Relaxed structures: PtNi2Cu3

In PtNi2Cu3, every Ni atom was replaced by Co, Ag or Ir. Each began in the structure of PtNi2Cu3, and the atoms and the lattice relaxed within its symmetry.

PtNi2Cu3 (P-6m2), relaxed in HSE06 (our DFT code):
{"group": "P-6m2", "cell": {"a": 2.599, "c": 12.539}, "sites": [["Cu", "1a", 0, 0, 0], ["Cu", "2g", 0, 0, 0.3213], ["Ni", "2i", "2/3", "1/3", 0.1608], ["Pt", "1f", "2/3", "1/3", 0.5]]}

PtNi2Cu3 (P-6m2), relaxed in LDA (SIESTA):
{"group": "P-6m2", "cell": {"a": 2.551, "c": 12.263}, "sites": [["Cu", "1a", 0, 0, 0], ["Cu", "2g", 0, 0, 0.3192], ["Ni", "2i", "2/3", "1/3", 0.1598], ["Pt", "1f", "2/3", "1/3", 0.5]]}

PtCo2Cu3 (P-6m2), spin-polarized, relaxed in PBEsol (our DFT code):
{"group": "P-6m2", "cell": {"a": 2.569, "c": 12.558}, "sites": [["Co", "2i", "2/3", "1/3", 0.1612], ["Cu", "1a", 0, 0, 0], ["Cu", "2g", 0, 0, 0.3213], ["Pt", "1f", "2/3", "1/3", 0.5]]}

PtCo2Cu3 (P-6m2), spin-polarized, relaxed in HSE06 (our DFT code):
{"group": "P-6m2", "cell": {"a": 2.597, "c": 13.018}, "sites": [["Co", "2i", "2/3", "1/3", 0.1647], ["Cu", "1a", 0, 0, 0], ["Cu", "2g", 0, 0, 0.3268], ["Pt", "1f", "2/3", "1/3", 0.5]]}

PtAg2Cu3 (P-6m2), relaxed in PBEsol (our DFT code):
{"group": "P-6m2", "cell": {"a": 2.718, "c": 13.044}, "sites": [["Ag", "2i", "2/3", "1/3", 0.169], ["Cu", "1a", 0, 0, 0], ["Cu", "2g", 0, 0, 0.3368], ["Pt", "1f", "2/3", "1/3", 0.5]]}

PtAg2Cu3 (P-6m2), relaxed in HSE06 (our DFT code):
{"group": "P-6m2", "cell": {"a": 2.762, "c": 13.233}, "sites": [["Ag", "2i", "2/3", "1/3", 0.1686], ["Cu", "1a", 0, 0, 0], ["Cu", "2g", 0, 0, 0.3383], ["Pt", "1f", "2/3", "1/3", 0.5]]}

PtIr2Cu3 (P-6m2), relaxed in PBEsol (our DFT code):
{"group": "P-6m2", "cell": {"a": 2.661, "c": 12.872}, "sites": [["Cu", "1a", 0, 0, 0], ["Cu", "2g", 0, 0, 0.331], ["Ir", "2i", "2/3", "1/3", 0.1658], ["Pt", "1f", "2/3", "1/3", 0.5]]}

PtIr2Cu3 (P-6m2), relaxed in HSE06 (our DFT code):
{"group": "P-6m2", "cell": {"a": 2.662, "c": 13.111}, "sites": [["Cu", "1a", 0, 0, 0], ["Cu", "2g", 0, 0, 0.3317], ["Ir", "2i", "2/3", "1/3", 0.1663], ["Pt", "1f", "2/3", "1/3", 0.5]]}

PtIr2Cu3 (P-6m2), relaxed in LDA (SIESTA):
{"group": "P-6m2", "cell": {"a": 2.641, "c": 12.78}, "sites": [["Cu", "1a", 0, 0, 0], ["Cu", "2g", 0, 0, 0.3314], ["Ir", "2i", "2/3", "1/3", 0.166], ["Pt", "1f", "2/3", "1/3", 0.5]]}

PtIr2Cu3 (P-6m2), held on the lattice of PtNi2Cu3, relaxed in r2SCAN (our DFT code):
{"group": "P-6m2", "cell": {"a": 2.585, "c": 12.455}, "sites": [["Cu", "1a", 0, 0, 0], ["Cu", "2g", 0, 0, 0.3317], ["Ir", "2i", "2/3", "1/3", 0.166], ["Pt", "1f", "2/3", "1/3", 0.5]]}

PtIr2Cu3 (P-6m2), held on the lattice of PtNi2Cu3, relaxed in PBEsol (our DFT code):
{"group": "P-6m2", "cell": {"a": 2.575, "c": 12.409}, "sites": [["Cu", "1a", 0, 0, 0], ["Cu", "2g", 0, 0, 0.3318], ["Ir", "2i", "2/3", "1/3", 0.1661], ["Pt", "1f", "2/3", "1/3", 0.5]]}

PtIr2Cu3 (P-6m2), held on the lattice of PtNi2Cu3, relaxed in HSE06 (our DFT code):
{"group": "P-6m2", "cell": {"a": 2.599, "c": 12.543}, "sites": [["Cu", "1a", 0, 0, 0], ["Cu", "2g", 0, 0, 0.3322], ["Ir", "2i", "2/3", "1/3", 0.1664], ["Pt", "1f", "2/3", "1/3", 0.5]]}
